Relaxed structures: Ga3Al3P2Sb4

In Ga3Al3P2Sb4, every Al atom was replaced by B or In. Each began in the structure of Ga3Al3P2Sb4, and the atoms and the lattice relaxed within its symmetry.

Ga3Al3P2Sb4 (Cm), relaxed in PBEsol (VASP):
{"group": "Cm", "cell": {"a": 7.232, "b": 12.529, "c": 7.245, "beta": 109.36}, "sites": [["Al", "2a", 0.0188, 0, 0.9834], ["Al", "4b", 0.0086, 0.166, 0.529], ["Ga", "2a", 0.4949, 0, 0.4913], ["Ga", "4b", 0.4861, 0.1796, 0.986], ["P", "4b", 0.1282, 0.1661, 0.8781], ["Sb", "2a", 0.1186, 0, 0.3707], ["Sb", "2a", 0.1234, 0.5, 0.8717], ["Sb", "4b", 0.1243, 0.3299, 0.3734]]}

Ga3B3P2Sb4 (Cm), relaxed in PBEsol (VASP):
{"group": "Cm", "cell": {"a": 6.636, "b": 11.586, "c": 6.5, "beta": 107.49}, "sites": [["B", "2a", 0.0137, 0, 0.9729], ["B", "4b", 0.0126, 0.1569, 0.5314], ["Ga", "2a", 0.001, 0.5, 0.487], ["Ga", "4b", 0.4742, 0.1887, 0.9843], ["P", "4b", 0.1005, 0.1438, 0.8503], ["Sb", "2a", 0.0971, 0, 0.357], ["Sb", "2a", 0.1523, 0.5, 0.8959], ["Sb", "4b", 0.1557, 0.3088, 0.4026]]}

Ga3In3P2Sb4 (Cm), relaxed in r2SCAN (VASP):
{"group": "Cm", "cell": {"a": 7.451, "b": 13.012, "c": 7.518, "beta": 108.95}, "sites": [["Ga", "2a", 0.4999, 0, 0.4942], ["Ga", "4b", 0.4855, 0.1776, 0.9851], ["In", "2a", 0.0158, 0, 0.9891], ["In", "4b", 0.0083, 0.1707, 0.5268], ["P", "4b", 0.1361, 0.1752, 0.8877], ["Sb", "2a", 0.1078, 0.5, 0.8641], ["Sb", "2a", 0.1352, 0, 0.3828], ["Sb", "4b", 0.1156, 0.3385, 0.3604]]}
